Computed properties of TaNSe (R-3m)

TaNSe was modelled from TaNS (R-3m) by replacing S by Se.

r2SCAN+D3(BJ): meta-GGA DFT (VASP), gave the structure
HSE06+D3(BJ): hybrid DFT (VASP), at the r2SCAN+D3(BJ) geometry
rev-vdW-DF2: plane-wave DFT (Quantum ESPRESSO), relaxed for itself
PBEsol0: hybrid DFT (VASP), at the r2SCAN+D3(BJ) geometry

Computing times, on virtual CPUs of a shared Intel Xeon server
Method | k-points | One run
r2SCAN+D3(BJ) (VASP) | 12×12×12 | not given
rev-vdW-DF2 (Quantum ESPRESSO) | 12×12×12 | 2.7 min on 8 CPUs
PBEsol0 (VASP) | 5×5×5 | not given
HSE06+D3(BJ) (VASP) | 7×7×7 | not given
One run is the wall time to compute the 6-atom cell from scratch, at fixed geometry with those k-points, plus any analysis of its bands, orbitals and charges, which differs between methods. Semilocal runs correct the energies, forces and stresses of PBEsol0 (VASP) for a coarse k-mesh, and a single run's time leaves them out.

The PBEsol0 k-mesh misses a band edge, which was reached by a step of 0.09 eV along the r2SCAN+D3(BJ) bands. PBEsol0 is a global hybrid on PBEsol.

Method | Band gap (eV) | Formation energy (eV/atom) | Volume per atom (Å³)
r2SCAN+D3(BJ) | 0.24 | −1.160 | 16.53
HSE06+D3(BJ) | 0.63 | n/a | n/a
rev-vdW-DF2 | 0.00 | −1.043 | 16.66
PBEsol0 | 1.28 | n/a | n/a

At 0 K, r2SCAN+D3(BJ) finds no imaginary vibration at the zone centre.

Trigonal, R-3m (No. 166, hexagonal axes), with a = 3.472 Å, c = 28.496 Å
N 6c (0, 0, 0.1388)
Se 6c (0, 0, 0.3904)
Ta 6c (0, 0, 0.2145)

Ta has 4 N at 2.08 to 2.16 and 3 Se at 2.67 Å.